Relaxed structures: AlF3

In AlF3, one F atom in 24 was replaced by O or Cl. All runs used one cell of 32 atoms, in which the atoms and the lattice relaxed.

AlF3 (R-3c), relaxed in HSE06 (VASP):
{"group": "R-3c", "cell": {"a": 4.992, "c": 12.484}, "sites": [["Al", "6b", 0, 0, 0], ["F", "18e", 0, 0.4392, 0.75]]}

AlF3 (R-3c), relaxed in vdW-DF3-opt1 (Quantum ESPRESSO):
{"group": "R-3c", "cell": {"a": 4.828, "c": 12.586}, "sites": [["Al", "6b", 0, 0, 0], ["F", "18e", 0, 0.3963, 0.75]]}

O substituting for F in AlF3 (R-3c), 1 in 24, spin-polarized, relaxed in HSE06 (VASP):
32
Lattice="-0.0092 -5.7557 -4.173 5.0009 2.8873 -4.175 4.9892 -2.8699 4.173" pbc="T T T"
Al 5.006 -2.86 -5.232
F 7.181 -5.737 -4.178
O 3.946 -3.945 -4.174
F 6.416 -3.301 -4.185
F 4.687 -1.436 -4.16
F 8.903 -3.855 -4.148
Al 2.475 -4.321 -3.116
Al 7.481 -4.305 -3.128
Al 5.002 0.015 -3.138
F 5.277 -7.184 -2.086
F 8.562 -5.299 -2.077
F 6.057 -4.758 -2.104
F 1.064 -4.729 -2.087
F 2.82 -2.864 -2.098
F 7.783 -2.871 -2.079
F 1.106 -0.976 -2.096
F 6.094 -0.962 -2.089
F 3.603 -0.424 -2.071
F 5.334 1.478 -2.141
F 3.544 -5.306 -2.034
Al 4.977 -5.75 -1.037
Al 2.499 -1.431 -1.047
Al 7.488 -1.424 -1.045
F 6.391 -6.202 -0.015
F 4.689 -4.308 0.004
F 1.397 -2.438 -0.027
F 6.386 -2.4 -0.001
F 3.889 -1.887 0.003
F 8.886 -1.884 -0.006
F 2.162 -0.007 0.01
Al 4.989 -2.867 1.043
F 3.591 -3.335 2.087

O substituting for F in AlF3 (R-3c), 1 in 24, spin-polarized, relaxed in PBEsol (VASP):
32
Lattice="-0.006 -5.6979 -4.1839 4.9432 2.854 -4.1836 4.9375 -2.8437 4.1839" pbc="T T T"
Al 4.944 -2.84 -5.241
F 7.018 -5.685 -4.188
O 3.943 -3.976 -4.184
F 8.838 -3.892 -4.16
F 6.372 -3.208 -4.18
F 4.557 -1.417 -4.18
Al 2.459 -4.275 -3.126
Al 7.396 -4.271 -3.132
Al 4.949 0.013 -3.148
F 5.306 -7.116 -2.087
F 8.431 -5.326 -2.085
F 1.023 -4.625 -2.092
F 5.954 -4.648 -2.1
F 7.781 -2.851 -2.082
F 2.875 -2.84 -2.098
F 1.056 -1.039 -2.102
F 5.987 -1.028 -2.097
F 3.525 -0.356 -2.084
F 5.356 1.457 -2.143
F 3.469 -5.327 -2.04
Al 2.478 -1.416 -1.052
Al 4.923 -5.697 -1.035
Al 7.406 -1.415 -1.047
F 6.358 -6.071 -0.004
F 4.553 -4.266 0.006
F 1.429 -2.475 -0.024
F 6.359 -2.452 0
F 3.892 -1.796 0.004
F 8.833 -1.795 -0.006
F 2.07 0.003 -0.003
Al 4.937 -2.84 1.047
F 3.513 -3.23 2.092

O substituting for F in AlF3 (R-3c), 1 in 24, spin-polarized, relaxed in r2SCAN (VASP):
32
Lattice="-0.0068 -5.6152 -4.1712 4.8781 2.8164 -4.1752 4.8663 -2.8017 4.1712" pbc="T T T"
F 3.423 -2.486 -6.252
Al 4.882 -2.794 -5.23
F 6.872 -5.599 -4.178
O 3.917 -3.966 -4.173
F 8.743 -3.874 -4.151
F 6.312 -3.113 -4.173
F 4.445 -1.395 -4.169
Al 2.42 -4.215 -3.116
Al 7.295 -4.204 -3.126
Al 4.883 0.016 -3.141
F 5.28 -7.011 -2.082
F 0.98 -4.51 -2.086
F 5.845 -4.535 -2.098
F 2.883 -2.798 -2.095
F 7.723 -2.806 -2.078
F 1.017 -1.066 -2.097
F 5.88 -1.053 -2.093
F 3.453 -0.304 -2.078
F 5.337 1.442 -2.141
F 3.391 -5.293 -2.034
Al 4.852 -5.613 -1.034
Al 2.442 -1.395 -1.049
Al 7.304 -1.39 -1.046
F 6.293 -5.939 -0.006
F 4.439 -4.203 0.004
F 1.432 -2.483 -0.024
F 6.295 -2.456 -0.002
F 3.861 -1.726 0.003
F 8.735 -1.722 -0.008
F 1.988 0.002 -0.003
Al 4.867 -2.797 1.043
F 3.437 -3.14 2.086

Cl substituting for F in AlF3 (R-3c), 1 in 24, relaxed in HSE06 (VASP) (doubtful: two programs disagree under PBEsol):
32
Lattice="-0.0377 -5.7715 -4.1878 5.123 2.9578 -4.2409 5.0171 -2.8531 4.1878" pbc="T T T"
F 3.657 -2.327 -6.251
Al 5.166 -2.763 -5.352
F 6.436 0.483 -4.383
F 1.448 -3.388 -4.265
F 6.651 -3.202 -4.349
F 7.367 -5.64 -4.234
Cl 4.267 -4.393 -4.214
F 4.806 -1.45 -4.163
Al 7.597 -4.219 -3.166
Al 5.083 0.076 -3.214
Al 2.405 -4.357 -3.077
F 5.486 1.65 -2.378
F 2.782 -2.832 -2.177
F 5.17 -7.135 -2.108
F 6.161 -4.773 -2.129
F 0.977 -4.611 -2.094
F 7.77 -2.791 -2.104
F 6.228 -0.774 -2.132
F 3.687 -0.452 -2.112
F 3.441 -5.281 -1.863
Al 2.489 -1.419 -1.075
Al 7.576 -1.327 -1.083
Al 5.005 -5.718 -1.027
F 4.83 -4.26 -0.008
F 6.376 -2.209 -0.027
F 3.834 -1.93 -0.006
F 8.925 -1.896 -0.045
F 3.977 -6.687 0.142
F 2.081 -0.091 0.108
Al 5.012 -2.808 1.03
F 6.182 -3.708 2.05
F 3.646 -3.397 2.094

Cl substituting for F in AlF3 (R-3c), 1 in 24, relaxed in PBEsol (VASP) (doubtful: two programs disagree under PBEsol):
32
Lattice="-0.0354 -5.7157 -4.2012 5.07 2.9272 -4.2541 4.9677 -2.8272 4.2012" pbc="T T T"
F 3.599 -2.386 -6.3
Al 5.113 -2.742 -5.363
F 6.42 0.424 -4.371
F 7.189 -5.579 -4.251
F 1.464 -3.277 -4.253
F 6.598 -3.096 -4.321
Cl 4.255 -4.405 -4.228
F 4.674 -1.423 -4.202
Al 7.522 -4.179 -3.172
Al 5.032 0.074 -3.223
Al 2.386 -4.316 -3.093
F 5.515 1.612 -2.353
F 2.835 -2.827 -2.155
F 5.23 -7.071 -2.115
F 6.083 -4.657 -2.104
F 0.946 -4.526 -2.101
F 7.81 -2.769 -2.1
F 6.112 -0.866 -2.139
F 3.595 -0.397 -2.15
F 3.383 -5.314 -1.901
Al 2.462 -1.405 -1.082
Al 7.502 -1.315 -1.085
Al 4.956 -5.665 -1.031
F 4.668 -4.217 -0.014
F 6.361 -2.275 -0.026
F 3.841 -1.817 -0.003
F 8.889 -1.779 -0.039
F 3.959 -6.692 0.116
F 1.986 -0.063 0.066
Al 4.959 -2.782 1.032
F 6.065 -3.776 2.047
F 3.558 -3.274 2.101

Cl substituting for F in AlF3 (R-3c), 1 in 24, relaxed in r2SCAN (VASP) (doubtful: two programs disagree under PBEsol):
32
Lattice="-0.0357 -5.6553 -4.189 5.024 2.9006 -4.2471 4.9154 -2.7968 4.189" pbc="T T T"
F 3.563 -2.386 -6.298
Al 5.069 -2.708 -5.351
F 6.38 0.401 -4.35
F 6.542 -3.027 -4.296
F 7.083 -5.514 -4.24
Cl 4.221 -4.368 -4.218
F 1.457 -3.211 -4.229
F 4.601 -1.396 -4.207
Al 7.452 -4.129 -3.164
Al 4.984 0.076 -3.217
Al 2.359 -4.272 -3.085
F 5.499 1.592 -2.338
F 3.535 -0.374 -2.164
F 5.219 -6.994 -2.113
F 6.02 -4.574 -2.083
F 0.925 -4.461 -2.095
F 2.833 -2.808 -2.138
F 7.782 -2.732 -2.097
F 6.032 -0.89 -2.134
F 3.336 -5.292 -1.909
Al 2.434 -1.391 -1.083
Al 7.43 -1.295 -1.083
Al 4.906 -5.604 -1.03
F 4.574 -4.171 -0.017
F 6.318 -2.283 -0.029
F 3.817 -1.765 -0.007
F 8.825 -1.717 -0.041
F 1.935 -0.053 0.049
F 3.927 -6.65 0.103
Al 4.906 -2.752 1.025
F 5.975 -3.776 2.038
F 3.497 -3.199 2.095

Cl substituting for F in AlF3 (R-3c), 1 in 24, relaxed in vdW-DF3-opt1 (Quantum ESPRESSO):
32
Lattice="-0.0355 -5.6254 -4.2249 4.9918 2.882 -4.2788 4.8895 -2.782 4.2249" pbc="T T T"
F 3.513 -2.434 -6.357
Al 5.035 -2.692 -5.388
F 6.381 0.345 -4.366
F 6.975 -5.49 -4.267
Cl 4.222 -4.392 -4.252
F 1.477 -3.136 -4.259
F 6.521 -2.957 -4.309
F 4.507 -1.387 -4.244
Al 7.409 -4.108 -3.186
Al 4.955 0.075 -3.236
Al 2.343 -4.246 -3.116
F 5.529 1.574 -2.335
F 3.469 -0.322 -2.197
F 5.268 -6.957 -2.137
F 5.963 -4.487 -2.082
F 0.892 -4.388 -2.112
F 2.881 -2.8 -2.147
F 7.823 -2.717 -2.114
F 5.955 -0.955 -2.141
F 3.291 -5.323 -1.944
Al 2.418 -1.384 -1.093
Al 7.39 -1.291 -1.088
Al 4.877 -5.576 -1.042
F 4.467 -4.155 -0.014
F 6.322 -2.343 -0.027
F 3.831 -1.7 -0.011
F 8.819 -1.642 -0.04
F 1.866 -0.04 0.03
F 3.929 -6.675 0.087
Al 4.878 -2.742 1.035
F 5.896 -3.829 2.06
F 3.439 -3.113 2.112
